Relaxed structures: Ag2Cu3InSn2

Hydrostatic pressure was applied to Ag2Cu3InSn2. The atoms and the lattice relaxed at each pressure.

Ag2Cu3InSn2 (Pm), unstable to distortion according to a learned potential, relaxed in r2SCAN (VASP):
{"group": "Pm", "cell": {"a": 5.356, "b": 4.192, "c": 6.464, "beta": 97.4}, "sites": [["Ag", "1a", 0.7067, 0, 0.1782], ["Ag", "1b", 0.8029, 0.5, 0.8928], ["Cu", "1a", 0.5198, 0, 0.7506], ["Cu", "1b", 0.0072, 0.5, 0.3156], ["Cu", "1b", 0.2691, 0.5, 0.7657], ["In", "1a", 0.196, 0, 0.0677], ["Sn", "1a", 0.9894, 0, 0.5952], ["Sn", "1b", 0.5089, 0.5, 0.4343]]}

Ag2Cu3InSn2 (Pm), unstable to distortion according to a learned potential, relaxed in PBE (VASP):
{"group": "Pm", "cell": {"a": 5.426, "b": 4.208, "c": 6.58, "beta": 96.63}, "sites": [["Ag", "1a", 0.696, 0, 0.1751], ["Ag", "1b", 0.8064, 0.5, 0.8893], ["Cu", "1a", 0.5262, 0, 0.7458], ["Cu", "1b", 0.2817, 0.5, 0.789], ["Cu", "1b", 0.9995, 0.5, 0.3067], ["In", "1a", 0.1881, 0, 0.0671], ["Sn", "1a", 0.0012, 0, 0.5879], ["Sn", "1b", 0.501, 0.5, 0.4391]]}

Ag2Cu3InSn2 (Pm), at 1.5 GPa, relaxed in r2SCAN (VASP):
{"group": "Pm", "cell": {"a": 5.333, "b": 4.162, "c": 6.422, "beta": 97.22}, "sites": [["Ag", "1a", 0.7025, 0, 0.1781], ["Ag", "1b", 0.8034, 0.5, 0.8921], ["Cu", "1a", 0.522, 0, 0.7476], ["Cu", "1b", 0.0065, 0.5, 0.3138], ["Cu", "1b", 0.272, 0.5, 0.7726], ["In", "1a", 0.1932, 0, 0.0673], ["Sn", "1a", 0.993, 0, 0.593], ["Sn", "1b", 0.5074, 0.5, 0.4355]]}

Ag2Cu3InSn2 (Pm), at 1.5 GPa, relaxed in PBE (VASP):
{"group": "Pm", "cell": {"a": 5.404, "b": 4.192, "c": 6.505, "beta": 96.44}, "sites": [["Ag", "1a", 0.6977, 0, 0.176], ["Ag", "1b", 0.8045, 0.5, 0.8885], ["Cu", "1a", 0.5247, 0, 0.7449], ["Cu", "1b", 0.0012, 0.5, 0.3074], ["Cu", "1b", 0.2796, 0.5, 0.788], ["In", "1a", 0.1904, 0, 0.0689], ["Sn", "1a", 0.0003, 0, 0.5895], ["Sn", "1b", 0.5016, 0.5, 0.4368]]}

Ag2Cu3InSn2 (Pm), at 3 GPa, relaxed in r2SCAN (VASP):
{"group": "Pm", "cell": {"a": 5.314, "b": 4.151, "c": 6.37, "beta": 97.26}, "sites": [["Ag", "1a", 0.7037, 0, 0.1785], ["Ag", "1b", 0.8027, 0.5, 0.8916], ["Cu", "1a", 0.5209, 0, 0.7478], ["Cu", "1b", 0.0075, 0.5, 0.3145], ["Cu", "1b", 0.271, 0.5, 0.771], ["In", "1a", 0.1944, 0, 0.0688], ["Sn", "1a", 0.992, 0, 0.5942], ["Sn", "1b", 0.5079, 0.5, 0.4337]]}

Ag2Cu3InSn2 (Pm), at 3 GPa, relaxed in PBE (VASP):
{"group": "Pm", "cell": {"a": 5.381, "b": 4.174, "c": 6.446, "beta": 96.43}, "sites": [["Ag", "1a", 0.6974, 0, 0.1762], ["Ag", "1b", 0.8042, 0.5, 0.888], ["Cu", "1a", 0.5246, 0, 0.7437], ["Cu", "1b", 0.0016, 0.5, 0.308], ["Cu", "1b", 0.2795, 0.5, 0.7886], ["In", "1a", 0.1906, 0, 0.0699], ["Sn", "1a", 0.0004, 0, 0.5899], ["Sn", "1b", 0.5016, 0.5, 0.4356]]}

Ag2Cu3InSn2 (Pm), at 3 GPa, relaxed in PBE+D3 (CP2K):
{"group": "Pm", "cell": {"a": 5.394, "b": 4.042, "c": 6.396, "beta": 95.12}, "sites": [["Ag", "1a", 0.6655, 0, 0.16], ["Ag", "1b", 0.8297, 0.5, 0.8714], ["Cu", "1a", 0.5285, 0, 0.7181], ["Cu", "1b", 0.3287, 0.5, 0.8486], ["Cu", "1b", 0.9797, 0.5, 0.3062], ["In", "1a", 0.1652, 0, 0.0763], ["Sn", "1a", 0.0205, 0, 0.5841], ["Sn", "1b", 0.4821, 0.5, 0.4353]]}

Ag2Cu3InSn2 (Pm), at 4.5 GPa, relaxed in r2SCAN (VASP):
{"group": "Pm", "cell": {"a": 5.291, "b": 4.127, "c": 6.34, "beta": 97.12}, "sites": [["Ag", "1a", 0.6999, 0, 0.1787], ["Ag", "1b", 0.803, 0.5, 0.8908], ["Cu", "1a", 0.5227, 0, 0.7445], ["Cu", "1b", 0.0061, 0.5, 0.3121], ["Cu", "1b", 0.2743, 0.5, 0.7787], ["In", "1a", 0.1917, 0, 0.0682], ["Sn", "1a", 0.9961, 0, 0.5921], ["Sn", "1b", 0.5061, 0.5, 0.435]]}

Ag2Cu3InSn2 (Pm), at 4.5 GPa, relaxed in PBE (VASP):
{"group": "Pm", "cell": {"a": 5.36, "b": 4.156, "c": 6.395, "beta": 96.44}, "sites": [["Ag", "1a", 0.6972, 0, 0.1764], ["Ag", "1b", 0.804, 0.5, 0.8875], ["Cu", "1a", 0.5244, 0, 0.7427], ["Cu", "1b", 0.002, 0.5, 0.3085], ["Cu", "1b", 0.2794, 0.5, 0.7892], ["In", "1a", 0.1907, 0, 0.0708], ["Sn", "1a", 0.0006, 0, 0.5903], ["Sn", "1b", 0.5016, 0.5, 0.4346]]}
